Relaxed structures: Pd2PtNiGe2

In Pd2PtNiGe2, every Pt atom was replaced by Ti, Co or Ir. Each began in the structure of Pd2PtNiGe2, and the atoms and the lattice relaxed within its symmetry.

Pd2CoNiGe2 (P-6m2), held on the lattice of Pd2PtNiGe2, relaxed in PBEsol (GPAW):
{"group": "P-6m2", "cell": {"a": 4.162, "c": 5.654}, "sites": [["Co", "1d", "1/3", "2/3", 0.5], ["Ge", "1c", "1/3", "2/3", 0], ["Ge", "1f", "2/3", "1/3", 0.5], ["Ni", "1e", "2/3", "1/3", 0], ["Pd", "2g", 0, 0, 0.2487]]}
